Relaxed structures: CuCo2BiO4

Hydrostatic pressure was applied to CuCo2BiO4. The atoms and the lattice relaxed at each pressure.

CuCo2BiO4 (C2/m), at 5 GPa, relaxed in PBEsol (VASP):
{"group": "C2/m", "cell": {"a": 12.64, "b": 2.906, "c": 4.79, "beta": 97.59}, "sites": [["Bi", "2a", 0, 0, 0], ["Co", "4i", 0.2475, 0, 0.7448], ["Cu", "2d", 0, 0.5, 0.5], ["O", "4i", 0.1703, 0.5, 0.5567], ["O", "4i", 0.1789, 0, 0.0666]]}

CuCo2BiO4 (C2/m), at 10 GPa, relaxed in PBEsol (VASP):
{"group": "C2/m", "cell": {"a": 12.542, "b": 2.885, "c": 4.743, "beta": 97.63}, "sites": [["Bi", "2a", 0, 0, 0], ["Co", "4i", 0.2472, 0, 0.7444], ["Cu", "2d", 0, 0.5, 0.5], ["O", "4i", 0.169, 0.5, 0.5564], ["O", "4i", 0.1786, 0, 0.0673]]}

CuCo2BiO4 (C2/m), at 15 GPa, relaxed in PBEsol (VASP):
{"group": "C2/m", "cell": {"a": 12.46, "b": 2.866, "c": 4.7, "beta": 97.67}, "sites": [["Bi", "2a", 0, 0, 0], ["Co", "4i", 0.247, 0, 0.744], ["Cu", "2d", 0, 0.5, 0.5], ["O", "4i", 0.1678, 0.5, 0.5563], ["O", "4i", 0.1783, 0, 0.0678]]}

CuCo2BiO4 (started in C2/m), at 20 GPa, relaxed in PBEsol (VASP):
{"group": "P-1", "cell": {"a": 2.848, "b": 4.66, "c": 6.357, "alpha": 97.5, "beta": 102.93, "gamma": 90.0}, "sites": [["Bi", "1a", 0, 0, 0], ["Co", "2i", 0.2469, 0.7436, 0.4937], ["Cu", "1e", 0.5, 0.5, 0], ["O", "2i", 0.178, 0.0683, 0.3559], ["O", "2i", 0.3331, 0.4438, 0.6664]]}
